Relaxed structures: TiRu

In TiRu, one Ti atom in 16 was replaced by Na, In or Sn. All runs used one cell of 32 atoms, in which the atoms and the lattice relaxed.

Na substituting for Ti in TiRu (Pm-3m), 1 in 16, relaxed in r2SCAN:
{"group": "Fm-3m", "cell": {"a": 12.279}, "sites": [["Na", "4a", 0, 0, 0], ["Ru", "32f", 0.124, 0.124, 0.376], ["Ru", "32f", 0.1285, 0.1285, 0.1285], ["Ti", "4b", 0, 0, 0.5], ["Ti", "8c", 0.25, 0.25, 0.25], ["Ti", "24d", 0, 0.25, 0.25], ["Ti", "24e", 0, 0, 0.2474]]}

Na substituting for Ti in TiRu (Pm-3m), 1 in 16, relaxed in PBEsol:
{"group": "Fm-3m", "cell": {"a": 12.198}, "sites": [["Na", "4a", 0, 0, 0], ["Ru", "32f", 0.124, 0.124, 0.376], ["Ru", "32f", 0.1283, 0.1283, 0.1283], ["Ti", "4b", 0, 0, 0.5], ["Ti", "8c", 0.25, 0.25, 0.25], ["Ti", "24d", 0, 0.25, 0.25], ["Ti", "24e", 0, 0, 0.2475]]}

In substituting for Ti in TiRu (Pm-3m), 1 in 16, relaxed in r2SCAN:
{"group": "Fm-3m", "cell": {"a": 12.303}, "sites": [["In", "4a", 0, 0, 0], ["Ru", "32f", 0.1243, 0.1243, 0.3757], ["Ru", "32f", 0.1282, 0.1282, 0.1282], ["Ti", "4b", 0, 0, 0.5], ["Ti", "8c", 0.25, 0.25, 0.25], ["Ti", "24d", 0, 0.25, 0.25], ["Ti", "24e", 0, 0, 0.2487]]}

In substituting for Ti in TiRu (Pm-3m), 1 in 16, relaxed in PBEsol:
{"group": "Fm-3m", "cell": {"a": 12.223}, "sites": [["In", "4a", 0, 0, 0], ["Ru", "32f", 0.1243, 0.1243, 0.3757], ["Ru", "32f", 0.1282, 0.1282, 0.1282], ["Ti", "4b", 0, 0, 0.5], ["Ti", "8c", 0.25, 0.25, 0.25], ["Ti", "24d", 0, 0.25, 0.25], ["Ti", "24e", 0, 0, 0.2488]]}

Sn substituting for Ti in TiRu (Pm-3m), 1 in 16, relaxed in r2SCAN:
{"group": "Fm-3m", "cell": {"a": 12.303}, "sites": [["Ru", "32f", 0.1245, 0.1245, 0.3755], ["Ru", "32f", 0.1274, 0.1274, 0.1274], ["Sn", "4a", 0, 0, 0], ["Ti", "4b", 0, 0, 0.5], ["Ti", "8c", 0.25, 0.25, 0.25], ["Ti", "24d", 0, 0.25, 0.25], ["Ti", "24e", 0, 0, 0.2497]]}

Sn substituting for Ti in TiRu (Pm-3m), 1 in 16, relaxed in PBEsol:
{"group": "Fm-3m", "cell": {"a": 12.224}, "sites": [["Ru", "32f", 0.1245, 0.1245, 0.3755], ["Ru", "32f", 0.1274, 0.1274, 0.1274], ["Sn", "4a", 0, 0, 0], ["Ti", "4b", 0, 0, 0.5], ["Ti", "8c", 0.25, 0.25, 0.25], ["Ti", "24d", 0, 0.25, 0.25], ["Ti", "24e", 0, 0, 0.2499]]}
